Relaxed structures: LiTaO3

Films of LiTaO3 with (11-20) faces were cut to different thicknesses. Each has the bulk's composition, and bare surfaces. The in-plane lattice was held at the bulk's, and all atoms relaxed.

The (11-20) surface of LiTaO3 (R-3), 5.3 Å film, relaxed in PBE (Quantum ESPRESSO):
20
Lattice="7.75 0.0001 0 -0.6229 5.6619 0 0 0 17.7027" pbc="T T F"
O 1.567 2.905 6.612
O 6.438 5.204 6.617
Li 7.247 3.455 6.778
O 3.497 5.566 6.977
Li 0.8 1.003 7.072
Ta 2.481 4.05 7.714
Ta 5.863 0.075 7.891
O 6.506 1.892 7.948
O 1.028 5.252 8.231
O 4.341 3.652 8.352
O 6.35 4.841 9.351
O 1.912 3.241 9.472
O 4.808 0.939 9.755
Ta 5.451 2.756 9.811
Ta 0.46 4.443 9.988
Li 2.763 1.828 10.631
O 7.194 2.927 10.725
Li 3.444 5.038 10.925
O 4.253 3.289 11.085
O 1.373 5.588 11.09

The (11-20) surface of LiTaO3 (R-3), 7.9 Å film, relaxed in PBE (Quantum ESPRESSO):
30
Lattice="7.75 0.0001 0 -0.6229 5.6619 0 0 0 20.3303" pbc="T T F"
Li 0.283 2.195 5.896
O 6.328 1.4 6.133
O 1.6 3.501 6.119
O 4.259 4.618 7.104
O 3.184 0.823 7.25
Ta 5.145 0.933 7.428
Ta 2.306 4.515 7.438
Li 6.132 4.219 8.003
O 0.447 4.74 8.366
O 5.367 2.499 8.604
O 6.037 0.13 9.066
O 2.616 3.71 9.213
O 0.502 1.97 9.744
Li 4.499 3.79 9.92
Ta 0.724 3.974 10.11
Ta 6.403 1.688 10.22
Li 2.628 1.872 10.411
O 6.625 3.692 10.586
O 4.511 1.952 11.117
O 1.09 5.532 11.265
O 1.76 3.163 11.726
O 6.68 0.922 11.965
Li 0.995 1.443 12.328
Ta 4.821 1.147 12.892
Ta 1.982 4.729 12.903
O 3.944 4.839 13.081
O 2.868 1.044 13.227
O 5.527 2.161 14.211
O 0.799 4.262 14.197
Li 6.844 3.467 14.434

The (11-20) surface of LiTaO3 (R-3), 10.5 Å film, relaxed in PBE (Quantum ESPRESSO):
40
Lattice="7.75 0.0001 0 -0.6229 5.6619 0 0 0 22.9579" pbc="T T F"
Li 0.265 2.265 5.907
O 6.304 1.465 6.103
O 1.617 3.536 6.13
O 4.271 4.664 7.065
O 3.191 0.855 7.288
Ta 5.155 0.98 7.417
Ta 2.338 4.541 7.446
Li 6.022 4.244 8.019
O 0.459 4.771 8.373
O 5.405 2.542 8.6
O 6.078 0.167 9.026
O 2.645 3.733 9.223
O 0.503 2.015 9.597
Ta 0.781 3.996 10.08
Ta 6.451 1.728 10.153
Li 2.493 1.66 10.385
Li 4.347 3.849 10.361
O 6.698 3.703 10.738
O 4.541 1.934 11.083
O 1.234 5.499 11.205
O 1.707 2.994 11.753
O 6.773 0.897 11.875
O 3.993 4.79 12.22
Li 1.07 1.171 12.573
Li 6.344 4.644 12.597
Ta 4.863 1.103 12.805
Ta 2.159 4.497 12.878
O 3.06 0.816 13.361
O 0.296 4.76 13.735
O 5.235 2.664 13.932
O 5.909 0.29 14.358
O 2.482 3.722 14.585
Li 4.668 4.249 14.939
Ta 6.158 1.851 15.541
Ta 0.602 3.952 15.512
O 0.373 1.976 15.67
O 6.42 3.829 15.893
O 1.324 4.957 16.828
O 5.009 1.366 16.855
Li 3.299 0.566 17.051
